LaLuSc2O6 (P4/mmm)

LaLuSc2O6 was built from LaYAl2O6 (P4/mmm; itself made from LaAlO3 by substitution) by replacing Y by Lu, then replacing Al by Sc.

PBE: plane-wave DFT (VASP), gave the structure
MACE-MPA-0: machine-learned potential, relaxed for itself

Computing times, on virtual CPUs of a shared server
Method | k-points | One run
PBE (VASP) | 6×6×8 | 4.3 min on 1 CPU
MACE-MPA-0 | n/a | under 1 s on 1 CPU
One run is the wall time to compute the 10-atom cell from scratch, at fixed geometry with those k-points, plus any analysis of its bands, orbitals and charges, which differs between methods.

A machine-learned potential finds that this structure, once disturbed, distorts and gains at least 395 meV per atom. PBE (VASP): With the Lu_3 pseudopotential, Lu's bonds to O and F come out up to about 1% shorter than in all-electron runs with the same functional, and volumes up to 4% smaller.

Property | Method and value
Band gap (eV) | PBE gives 2.73
Formation energy (eV/atom) | PBE gives −3.137, MACE-MPA-0 gives −3.280
Volume per atom (Å³) | PBE gives 13.14, MACE-MPA-0 gives 13.10
Harmonic-mean electron mass (m_e) | PBE gives 0.677
Harmonic-mean hole mass (m_e) | PBE gives 0.68

In PBE the gap is direct; the valence edge is mainly O p; the conduction edge is mainly Lu d and La d.

At 0 K, MACE-MPA-0 finds it unstable, with imaginary vibration at the zone centre (down to 308i cm⁻¹).

The crystal is tetragonal (P4/mmm). Its primitive cell in POSCAR format:
LaLuSc2O6
1.0
5.7087 0 0
0 5.7087 0
0 0 4.0322
O Sc Lu La
6 2 1 1
Direct
0.7456 0.7456 0
0 0.5 0.5
0.2544 0.7456 0
0.2544 0.2544 0
0.5 0 0.5
0.7456 0.2544 0
0 0.5 0
0.5 0 0
0.5 0.5 0.5
0 0 0.5

Sc has 6 O at 2.02 Å.